Relaxed structures: ScInN2

One point defect at a time was put into ScInN2: Sc interstitial; Cu interstitial. The perfect cell has 24 atoms. Its lattice was held, and the atoms relaxed.

ScInN2 (P1), relaxed in r2SCAN (VASP):
24
Lattice="0.0005 -3.5549 5.5063 -0.0005 -3.5549 -5.5063 9.2031 1.7775 0.0011" pbc="T T T"
In 2.027 -3.555 -2.727
Sc 8.157 -3.555 -2.715
Sc 5.111 -1.777 -2.718
N 4.117 -3.554 -2.164
N 7.151 -1.777 -2.171
N 0.962 -5.333 -2.077
N 0.962 -1.778 -2.077
Sc 1.038 -5.333 0.032
In 7.185 -5.332 0.019
In 4.092 -3.555 0.016
Sc 1.038 -1.778 0.032
In 7.185 -1.777 0.019
In 4.092 0 0.016
N 2.014 -3.556 0.596
N 2.014 -0.001 0.596
N 5.127 -5.332 0.683
N 8.237 -3.555 0.678
N 5.127 -1.777 0.683
N 8.237 0 0.678
In 2.028 -3.555 2.779
Sc 8.157 -3.555 2.791
Sc 5.112 -1.777 2.788
N 4.117 -3.554 3.343
N 7.152 -1.777 3.336

A neutral Sc interstitial in ScInN2 (P1), 24-atom cell, relaxed in r2SCAN (VASP):
25
Lattice="0.0005 -3.5549 5.5063 -0.0005 -3.5549 -5.5063 9.2031 1.7775 0.0011" pbc="T T T"
In 1.928 -3.68 -2.946
Sc 5.334 -1.684 -2.758
Sc 8.047 -3.621 -2.574
N 0.918 -5.447 -2.291
N 4.059 -3.512 -2.245
N 0.988 -1.867 -2.038
N 7.24 -1.809 -1.972
Sc 3.075 -1.791 -0.925
Sc 1.239 -5.428 -0.204
In 4.326 -4.029 -0.005
In 7.326 -5.216 0.068
Sc 0.616 -1.956 0.112
In 6.981 -1.922 0.156
In 4.199 0.368 0.335
N 2.09 -3.506 0.364
N 1.942 -0.286 0.382
N 4.765 -1.689 0.468
N 8.604 -3.452 0.561
N 7.894 -0.033 0.849
N 6.06 -3.914 1.35
In 1.911 -3.643 2.514
Sc 5.012 -2.008 2.63
Sc 8.021 -3.601 2.652
N 3.928 -3.743 3.429
N 7.007 -1.855 3.426

A neutral Sc interstitial in ScInN2 (P1), 24-atom cell, relaxed in PBEsol (Quantum ESPRESSO) (doubtful: it relaxed to a cell whose proportions differ from the given one's by over 8%):
25
Lattice="0.0007 -3.5333 5.4586 -0.0007 -3.5333 -5.4586 9.1428 1.7667 0.0014" pbc="T T T"
In 1.913 -3.659 -2.923
Sc 5.301 -1.671 -2.734
Sc 7.986 -3.598 -2.539
N 4.041 -3.492 -2.233
N 0.974 -1.857 -2.008
N 7.194 -1.787 -1.959
Sc 3.045 -1.787 -0.927
Sc 1.236 -5.401 -0.205
In 4.299 -4.002 -0.007
In 7.287 -5.185 0.076
Sc 0.611 -1.95 0.126
In 6.935 -1.907 0.16
N 2.081 -3.489 0.349
In 4.174 0.364 0.31
N 1.928 -0.292 0.369
N 4.73 -1.681 0.461
N 8.557 -3.423 0.562
N 7.836 -0.033 0.856
N 6.025 -3.878 1.343
In 1.895 -3.629 2.489
Sc 7.971 -3.569 2.637
Sc 4.981 -1.994 2.604
N 0.905 -1.885 3.183
N 3.909 -3.719 3.398
N 6.953 -1.843 3.401

A neutral Cu interstitial in ScInN2 (P1), 24-atom cell, relaxed in r2SCAN (VASP):
25
Lattice="0.0005 -3.5549 5.5063 -0.0005 -3.5549 -5.5063 9.2031 1.7775 0.0011" pbc="T T T"
In 1.896 -3.557 -2.766
Sc 4.955 -1.854 -2.813
Sc 8.058 -3.558 -2.641
N 3.965 -3.557 -2.196
N 7.049 -1.696 -2.209
N 0.886 -5.352 -2.121
N 0.926 -1.756 -2.078
Cu 6.119 0.001 -1.559
Sc 1.003 -5.33 -0.045
In 3.991 -3.554 -0.022
Sc 0.943 -1.781 0.037
In 3.965 -0.005 0.027
In 7.112 -5.345 0.106
In 7.113 -1.764 0.098
N 8.206 -3.554 0.547
N 5.007 -5.317 0.646
N 1.921 -3.554 0.566
N 5.01 -1.796 0.644
N 1.908 -0.002 0.566
N 8.196 -0.001 0.791
Sc 8.233 -3.548 2.633
In 1.982 -3.552 2.737
Sc 4.957 -1.701 2.692
N 4.112 -3.554 3.321
N 7.044 -1.855 3.303

A neutral Cu interstitial in ScInN2 (P1), 24-atom cell, relaxed in PBEsol (Quantum ESPRESSO) (doubtful: it relaxed to a cell whose proportions differ from the given one's by over 8%):
25
Lattice="0.0007 -3.5333 5.4586 -0.0007 -3.5333 -5.4586 9.1428 1.7667 0.0014" pbc="T T T"
Sc 4.922 -1.848 -2.795
In 1.873 -3.535 -2.742
Sc 7.995 -3.538 -2.607
N 3.931 -3.531 -2.184
N 7 -1.682 -2.193
N 0.87 -5.324 -2.105
N 0.917 -1.743 -2.052
Cu 6.077 -0.001 -1.555
Sc 1.003 -5.297 -0.048
In 3.966 -3.528 -0.024
Sc 0.936 -1.771 0.044
In 3.94 -0.006 0.031
In 7.072 -5.314 0.112
In 7.07 -1.753 0.106
N 8.164 -3.532 0.537
N 4.977 -5.283 0.631
N 1.909 -3.532 0.559
N 4.98 -1.784 0.643
N 1.893 -0.002 0.555
N 8.144 -0.002 0.794
Sc 8.183 -3.527 2.609
In 1.971 -3.531 2.717
Sc 4.922 -1.684 2.674
N 4.096 -3.534 3.286
N 6.996 -1.85 3.272
